Relaxed structures: Ru2Rh3Co5

The amount of Ni in Ru2Rh3Co5 was varied, by putting it in place of one Ru atom (site 2 of 2) in cells of 30 and 20 atoms. In each cell the atoms and the lattice relaxed.

Ru2Rh3Co5 (P3m1), spin-polarized, relaxed in PBEsol:
{"group": "P3m1", "cell": {"a": 2.618, "c": 20.432}, "sites": [["Co", "1a", 0, 0, 0.5484], ["Co", "1a", 0, 0, 0.9512], ["Co", "1c", "2/3", "1/3", 0.2529], ["Co", "1c", "2/3", "1/3", 0.4549], ["Co", "1c", "2/3", "1/3", 0.6416], ["Rh", "1a", 0, 0, 0.3536], ["Rh", "1a", 0, 0, 0.742], ["Rh", "1c", "2/3", "1/3", 0.8513], ["Ru", "1a", 0, 0, 0.1539], ["Ru", "1c", "2/3", "1/3", 0.0501]]}

Ru2Rh3Co5 (P3m1), spin-polarized, relaxed in HSE06:
{"group": "P3m1", "cell": {"a": 2.677, "c": 20.962}, "sites": [["Co", "1a", 0, 0, 0.547], ["Co", "1a", 0, 0, 0.9515], ["Co", "1c", "2/3", "1/3", 0.2525], ["Co", "1c", "2/3", "1/3", 0.4548], ["Co", "1c", "2/3", "1/3", 0.6418], ["Rh", "1a", 0, 0, 0.3534], ["Rh", "1a", 0, 0, 0.744], ["Rh", "1c", "2/3", "1/3", 0.8511], ["Ru", "1a", 0, 0, 0.1503], ["Ru", "1c", "2/3", "1/3", 0.0537]]}

Ni substituting for Ru (site 2 of 2) in Ru2Rh3Co5 (P3m1), 16.7% Ni, spin-polarized, relaxed in r2SCAN:
{"group": "P31m", "cell": {"a": 4.543, "c": 20.714}, "sites": [["Co", "1a", 0, 0, 0.3589], ["Co", "1a", 0, 0, 0.5447], ["Co", "1a", 0, 0, 0.7467], ["Co", "2b", "1/3", "2/3", 0.3586], ["Co", "2b", "1/3", "2/3", 0.5447], ["Co", "2b", "1/3", "2/3", 0.7474], ["Co", "3c", 0, 0.6666, 0.4523], ["Co", "3c", 0, 0.6737, 0.0483], ["Ni", "1a", 0, 0, 0.9495], ["Rh", "1a", 0, 0, 0.1489], ["Rh", "2b", "1/3", "2/3", 0.1469], ["Rh", "3c", 0, 0.6663, 0.259], ["Rh", "3c", 0, 0.6663, 0.6464], ["Ru", "2b", "1/3", "2/3", 0.9489], ["Ru", "3c", 0, 0.6718, 0.8467]]}

Ni substituting for Ru (site 2 of 2) in Ru2Rh3Co5 (P3m1), 16.7% Ni, spin-polarized, relaxed in PBEsol:
{"group": "P31m", "cell": {"a": 4.511, "c": 20.462}, "sites": [["Co", "1a", 0, 0, 0.3581], ["Co", "1a", 0, 0, 0.5455], ["Co", "1a", 0, 0, 0.7477], ["Co", "2b", "1/3", "2/3", 0.3585], ["Co", "2b", "1/3", "2/3", 0.5453], ["Co", "2b", "1/3", "2/3", 0.7479], ["Co", "3c", 0, 0.667, 0.4517], ["Co", "3c", 0, 0.674, 0.048], ["Ni", "1a", 0, 0, 0.9497], ["Rh", "1a", 0, 0, 0.1488], ["Rh", "2b", "1/3", "2/3", 0.1477], ["Rh", "3c", 0, 0.6659, 0.2577], ["Rh", "3c", 0, 0.6664, 0.6469], ["Ru", "2b", "1/3", "2/3", 0.9498], ["Ru", "3c", 0, 0.6708, 0.8463]]}

Ni substituting for Ru (site 2 of 2) in Ru2Rh3Co5 (P3m1), 25% Ni, spin-polarized, relaxed in r2SCAN:
20
Lattice="2.6243 0 0 -1.3121 2.2727 0 0 0 41.3257" pbc="T T T"
Ni 1.312 0.758 1.023
Ru 0 0 3.114
Co 1.312 0.758 5.152
Rh 0 0 7.261
Co 1.312 0.758 9.357
Co 0 0 11.273
Co 1.312 0.758 13.211
Rh 0 0 15.276
Rh 1.312 0.758 17.584
Co 0 0 19.64
Ru 1.312 0.758 21.725
Ru 0 0 23.849
Co 1.312 0.758 25.922
Rh 0 0 28.006
Co 1.312 0.758 30.109
Co 0 0 32.026
Co 1.312 0.758 33.961
Rh 0 0 36.026
Rh 1.312 0.758 38.343
Co 0 0 40.397

Ni substituting for Ru (site 2 of 2) in Ru2Rh3Co5 (P3m1), 25% Ni, spin-polarized, relaxed in PBEsol:
20
Lattice="2.6058 0 0 -1.3029 2.2567 0 0 0 40.7845" pbc="T T T"
Ni 1.303 0.752 1.025
Ru 0 0 3.083
Co 1.303 0.752 5.071
Rh 0 0 7.138
Co 1.303 0.752 9.216
Co 0 0 11.131
Co 1.303 0.752 13.041
Rh 0 0 15.099
Rh 1.303 0.752 17.34
Co 0 0 19.386
Ru 1.303 0.752 21.411
Ru 0 0 23.539
Co 1.303 0.752 25.567
Rh 0 0 27.63
Co 1.303 0.752 29.707
Co 0 0 31.623
Co 1.303 0.752 33.531
Rh 0 0 35.591
Rh 1.303 0.752 37.833
Co 0 0 39.882

Ni substituting for Ru (site 2 of 2) in Ru2Rh3Co5 (P3m1), 25% Ni, spin-polarized, relaxed in HSE06:
20
Lattice="2.6779 0 0 -1.339 2.3191 0 0 0 41.6796" pbc="T T T"
Ni 1.339 0.773 1.004
Ru 0 0 3.113
Co 1.339 0.773 5.17
Rh 0 0 7.298
Co 1.339 0.773 9.418
Co 0 0 11.349
Co 1.339 0.773 13.335
Rh 0 0 15.479
Rh 1.339 0.773 17.724
Co 0 0 19.828
Ru 1.339 0.773 21.972
Ru 0 0 23.996
Co 1.339 0.773 26.137
Rh 0 0 28.249
Co 1.339 0.773 30.376
Co 0 0 32.307
Co 1.339 0.773 34.283
Rh 0 0 36.434
Rh 1.339 0.773 38.629
Co 0 0 40.695
